K2IrO4 (C2/m)

The starting structure is a calculated one from the Alexandria database (agm005882878).

Our DFT code relaxed the cell in r2SCAN, with our DFT code's soft PAW datasets, plane waves to 500 eV, Gaussian smearing of 0.1 eV. A copy was also relaxed with PBEsol (our DFT code) and the machine-learned potential SevenNet-0.

Computing times, on virtual CPUs of a shared AMD EPYC server
Method | k-points | One run
r2SCAN (our DFT code) | 13×13×13 | 2.2 min on 4 CPUs
r2SCAN (VASP) | 13×13×13 | not given
PBEsol (our DFT code) | 13×13×13 | 2.5 min on 2 CPUs
r2SCAN+D3(BJ) (our DFT code) | 13×13×13 | 1.8 min on 4 CPUs
HSE06 (our DFT code) | 12×12×12 | 1.9 min on 16 CPUs
SevenNet-0 | n/a | under 1 s on 1 CPU
One run is the wall time to compute the 7-atom cell from scratch, at fixed geometry with those k-points, plus any analysis of its bands, orbitals and charges, which differs between methods.

r2SCAN often misses the gap of magnetic compounds like this one. The density of states is a broadened average over interpolated bands, and can be 20% or more from the value at the Fermi level itself. Bulk K2IrO4 was computed with parallel spins. At its relaxed geometry under PBEsol, the lower of two antiparallel starts ends within 15 meV per magnetic atom, so the true order is left open.

The crystal is monoclinic (C2/m). Its primitive cell in JSON:
{"lattice_angstrom": [[0.0, -3.1571, 0.0], [-5.5623, -1.5786, -0.0072], [-2.4839, 1.5786, -5.845]], "species": ["O", "O", "O", "O", "K", "K", "Ir"], "fractional": [[0.7401, 0.2175, 0.6978], [0.2599, 0.7825, 0.3022], [0.4317, 0.192, 0.0553], [0.5683, 0.808, 0.9447], [0.0207, 0.6417, 0.6831], [0.9793, 0.3583, 0.3169], [0.0, 0.0, 0.0]]}

Property | r2SCAN | PBEsol | SevenNet-0
Formation energy (eV/atom) | −1.282 | −1.205 | −1.189
Spin moment per atom (μB) | 0.14 | 0.14 | n/a
Volume per atom (Å³) | 14.66 | 14.50 | 15.28
Bulk modulus (GPa) | n/a | 62 | 47
Density of states at E_F (states/eV per atom) | 0.41 | 0.56 | n/a

It has no band gap in r2SCAN, and the states at the Fermi level are mainly O p and Ir d.

At 0 K, PBEsol finds no imaginary vibration at the zone centre.